Relaxed structures: Nb2CSi

In Nb2CSi, every Nb atom was replaced by Hf or Ta. Each began in the structure of Nb2CSi, and the atoms and the lattice relaxed within its symmetry.

Nb2CSi (R-3m), unstable to distortion according to a learned potential, relaxed in LAK (VASP):
{"group": "R-3m", "cell": {"a": 3.274, "c": 18.95}, "sites": [["C", "3a", 0, 0, 0], ["Nb", "6c", 0, 0, 0.2706], ["Si", "3b", 0, 0, 0.5]]}

Hf2CSi (R-3m), unstable to distortion according to a learned potential, relaxed in LAK (VASP):
{"group": "R-3m", "cell": {"a": 3.319, "c": 19.758}, "sites": [["C", "3a", 0, 0, 0], ["Hf", "6c", 0, 0, 0.2692], ["Si", "3b", 0, 0, 0.5]]}

Ta2CSi (R-3m), unstable to distortion according to a learned potential, relaxed in PBE (VASP):
{"group": "R-3m", "cell": {"a": 3.144, "c": 19.857}, "sites": [["C", "3a", 0, 0, 0], ["Si", "3b", 0, 0, 0.5], ["Ta", "6c", 0, 0, 0.2727]]}

Ta2CSi (R-3m), unstable to distortion according to a learned potential, relaxed in LAK (VASP):
{"group": "R-3m", "cell": {"a": 3.149, "c": 19.929}, "sites": [["C", "3a", 0, 0, 0], ["Si", "3b", 0, 0, 0.5], ["Ta", "6c", 0, 0, 0.2726]]}

Hf2CSi (R-3m), held on the lattice of Nb2CSi, relaxed in PBE (VASP):
{"group": "R-3m", "cell": {"a": 3.179, "c": 19.553}, "sites": [["C", "3a", 0, 0, 0], ["Hf", "6c", 0, 0, 0.2687], ["Si", "3b", 0, 0, 0.5]]}

Hf2CSi (R-3m), held on the lattice of Nb2CSi, relaxed in LAK (VASP):
{"group": "R-3m", "cell": {"a": 3.273, "c": 18.952}, "sites": [["C", "3a", 0, 0, 0], ["Hf", "6c", 0, 0, 0.2674], ["Si", "3b", 0, 0, 0.5]]}
